Relaxed structures: Pd9AuIn2

One point defect at a time was put into Pd9AuIn2: Pd vacancy (site 2 of 4); In vacancy. The perfect cell has 24 atoms. Its lattice was held, and the atoms relaxed.

Pd9AuIn2 (P4/mmm), relaxed in r2SCAN (VASP):
{"group": "P4/mmm", "cell": {"a": 4.004, "c": 11.886}, "sites": [["Au", "1c", 0.5, 0.5, 0], ["In", "2h", 0.5, 0.5, 0.3324], ["Pd", "1a", 0, 0, 0], ["Pd", "2e", 0, 0.5, 0.5], ["Pd", "2g", 0, 0, 0.3324], ["Pd", "4i", 0, 0.5, 0.166]]}

Pd9AuIn2 (P4/mmm), relaxed in PBEsol (VASP):
{"group": "P4/mmm", "cell": {"a": 3.967, "c": 11.777}, "sites": [["Au", "1c", 0.5, 0.5, 0], ["In", "2h", 0.5, 0.5, 0.3323], ["Pd", "1a", 0, 0, 0], ["Pd", "2e", 0, 0.5, 0.5], ["Pd", "2g", 0, 0, 0.332], ["Pd", "4i", 0, 0.5, 0.1652]]}

A neutral Pd vacancy (site 2 of 4) in Pd9AuIn2 (P4/mmm), 24-atom cell, relaxed in r2SCAN (VASP):
{"group": "Fmmm", "cell": {"a": 8.008, "b": 8.008, "c": 23.773}, "sites": [["Au", "8c", 0, 0.25, 0.25], ["In", "16m", 0, 0.247, 0.0824], ["Pd", "4b", 0, 0, 0.5], ["Pd", "8d", 0.25, 0, 0.25], ["Pd", "8e", 0.25, 0.25, 0], ["Pd", "8i", 0, 0, 0.1663], ["Pd", "8i", 0, 0, 0.3338], ["Pd", "16j", 0.25, 0.25, 0.1658], ["Pd", "16n", 0.246, 0, 0.0822]]}

A neutral Pd vacancy (site 2 of 4) in Pd9AuIn2 (P4/mmm), 24-atom cell, relaxed in PBEsol (VASP):
{"group": "Fmmm", "cell": {"a": 7.934, "b": 7.934, "c": 23.554}, "sites": [["Au", "8c", 0, 0.25, 0.25], ["In", "16m", 0, 0.2457, 0.0822], ["Pd", "4b", 0, 0, 0.5], ["Pd", "8d", 0.25, 0, 0.25], ["Pd", "8e", 0.25, 0.25, 0], ["Pd", "8i", 0, 0, 0.1667], ["Pd", "8i", 0, 0, 0.3333], ["Pd", "16j", 0.25, 0.25, 0.1662], ["Pd", "16n", 0.2478, 0, 0.0827]]}

A neutral In vacancy in Pd9AuIn2 (P4/mmm), 24-atom cell, relaxed in r2SCAN (VASP):
{"group": "I4mm", "cell": {"a": 5.662, "c": 23.773}, "sites": [["Au", "2a", 0, 0, 0.0011], ["Au", "2a", 0, 0, 0.5017], ["In", "2a", 0, 0, 0.3327], ["In", "2a", 0, 0, 0.6662], ["In", "2a", 0, 0, 0.831], ["Pd", "4b", 0, 0.5, 0.0017], ["Pd", "4b", 0, 0.5, 0.1663], ["Pd", "4b", 0, 0.5, 0.3325], ["Pd", "8c", 0.2468, 0.2468, 0.0856], ["Pd", "8c", 0.2471, 0.2471, 0.2474], ["Pd", "8c", 0.2497, 0.2497, 0.917]]}

A neutral In vacancy in Pd9AuIn2 (P4/mmm), 24-atom cell, relaxed in PBEsol (VASP):
{"group": "I4mm", "cell": {"a": 5.61, "c": 23.554}, "sites": [["Au", "2a", 0, 0, 0.0011], ["Au", "2a", 0, 0, 0.5019], ["In", "2a", 0, 0, 0.3328], ["In", "2a", 0, 0, 0.6661], ["In", "2a", 0, 0, 0.8311], ["Pd", "4b", 0, 0.5, 0.0018], ["Pd", "4b", 0, 0.5, 0.166], ["Pd", "4b", 0, 0.5, 0.3326], ["Pd", "8c", 0.2465, 0.2465, 0.0853], ["Pd", "8c", 0.2467, 0.2467, 0.2472], ["Pd", "8c", 0.2497, 0.2497, 0.9175]]}
